Relaxed structures: TiCu8

Films of TiCu8 were cut with (100) or (110) faces. Each has the bulk's composition, and bare surfaces. Indices refer to the conventional cell of the ordered crystal (I4/mmm). On the cubic axes of the simpler crystal in which Ti and Cu aren't told apart, (100) is of the type {110} and (110) is of the type {100}. The in-plane lattice was held at the bulk's, and all atoms relaxed.

TiCu8 (I4/mmm), relaxed in r2SCAN+D3(BJ)-ATM:
{"group": "I4/mmm", "cell": {"a": 7.725, "c": 3.589}, "sites": [["Cu", "8h", 0.1696, 0.1696, 0.5], ["Cu", "8i", 0, 0.3359, 0], ["Ti", "2a", 0, 0, 0]]}

The (100) surface of TiCu8 (I4/mmm), 7.7 Å film, relaxed in r2SCAN:
18
Lattice="7.7505 0 0 0 3.6078 0 0 0 19.4637" pbc="T T F"
Cu 2.525 0 6.539
Cu 5.225 0 6.539
Cu 0 0 6.679
Ti 3.875 1.804 7.699
Cu 1.266 1.804 7.784
Cu 6.484 1.804 7.784
Cu 2.565 0 9.12
Cu 5.185 0 9.12
Cu 0 0 9.151
Cu 1.31 1.804 10.344
Cu 3.875 1.804 10.313
Cu 6.44 1.804 10.344
Cu 2.609 0 11.68
Cu 5.142 0 11.68
Ti 0 0 11.765
Cu 3.875 1.804 12.784
Cu 1.35 1.804 12.925
Cu 6.401 1.804 12.925

The (100) surface of TiCu8 (I4/mmm), 7.7 Å film, relaxed in PBEsol:
18
Lattice="7.7101 0 0 0 3.5975 0 0 0 19.4637" pbc="T T F"
Cu 2.521 0 6.554
Cu 5.189 0 6.554
Cu 0 0 6.687
Ti 3.855 1.799 7.717
Cu 1.262 1.799 7.793
Cu 6.448 1.799 7.793
Cu 2.554 0 9.121
Cu 5.156 0 9.121
Cu 0 0 9.15
Cu 1.301 1.799 10.343
Cu 3.855 1.799 10.313
Cu 6.409 1.799 10.343
Ti 0 0 11.747
Cu 2.593 0 11.671
Cu 5.117 0 11.671
Cu 3.855 1.799 12.776
Cu 1.334 1.799 12.91
Cu 6.376 1.799 12.91

The (100) surface of TiCu8 (I4/mmm), 7.7 Å film, relaxed in r2SCAN+D3(BJ)-ATM:
18
Lattice="7.723 0 0 0 3.5904 0 0 0 19.4637" pbc="T T F"
Cu 2.516 0 6.54
Cu 5.207 0 6.54
Cu 0 0 6.682
Ti 3.861 1.795 7.704
Cu 1.262 1.795 7.792
Cu 6.461 1.795 7.792
Cu 2.556 0 9.121
Cu 5.167 0 9.121
Cu 0 0 9.152
Cu 1.305 1.795 10.342
Cu 3.861 1.795 10.312
Cu 6.418 1.795 10.342
Cu 2.6 0 11.672
Cu 5.123 0 11.672
Ti 0 0 11.76
Cu 3.861 1.795 12.782
Cu 1.346 1.795 12.923
Cu 6.377 1.795 12.923

The (110) surface of TiCu8 (I4/mmm), 10.9 Å film, relaxed in r2SCAN:
18
Lattice="5.7697 0.0048 0 -1.1308 3.4259 0 0 0 22.1411" pbc="T T F"
Cu 0 0 6.475
Cu 3.456 1.141 6.581
Cu 1.182 2.29 6.581
Ti -0.565 1.713 8.286
Cu 1.764 0.582 8.365
Cu 2.875 2.849 8.365
Cu 0 0 10.173
Cu 3.464 1.143 10.181
Cu 1.175 2.287 10.181
Cu 1.74 0.574 11.96
Cu -0.565 1.713 11.968
Cu 2.899 2.856 11.96
Cu 3.44 1.136 13.776
Cu 1.198 2.295 13.776
Ti 0 0 13.855
Cu 1.748 0.577 15.561
Cu 2.891 2.854 15.561
Cu -0.565 1.713 15.666

The (110) surface of TiCu8 (I4/mmm), 10.9 Å film, relaxed in PBEsol:
18
Lattice="5.7409 0.0008 0 -1.1276 3.4162 0 0 0 22.1411" pbc="T T F"
Cu 0 0 6.501
Cu 3.438 1.135 6.599
Cu 1.175 2.282 6.599
Ti -0.564 1.708 8.299
Cu 1.751 0.578 8.377
Cu 2.862 2.839 8.377
Cu 0 0 10.174
Cu 3.447 1.138 10.183
Cu 1.167 2.279 10.183
Cu 1.73 0.571 11.958
Cu -0.564 1.708 11.967
Cu 2.883 2.846 11.958
Ti 0 0 13.842
Cu 3.426 1.131 13.764
Cu 1.187 2.286 13.764
Cu 1.739 0.574 15.542
Cu 2.874 2.843 15.542
Cu -0.564 1.708 15.64

The (110) surface of TiCu8 (I4/mmm), 10.9 Å film, relaxed in r2SCAN+D3(BJ)-ATM:
18
Lattice="5.7485 0.007 0 -1.1254 3.4095 0 0 0 22.1411" pbc="T T F"
Cu 0 0 6.482
Cu 3.443 1.136 6.59
Cu 1.18 2.28 6.59
Ti -0.563 1.705 8.295
Cu 1.758 0.58 8.377
Cu 2.865 2.836 8.377
Cu 0 0 10.177
Cu 3.452 1.14 10.185
Cu 1.171 2.277 10.185
Cu 1.733 0.572 11.956
Cu -0.563 1.705 11.964
Cu 2.89 2.844 11.956
Ti 0 0 13.846
Cu 3.428 1.131 13.764
Cu 1.195 2.285 13.764
Cu 1.743 0.575 15.551
Cu 2.88 2.841 15.551
Cu -0.563 1.705 15.659
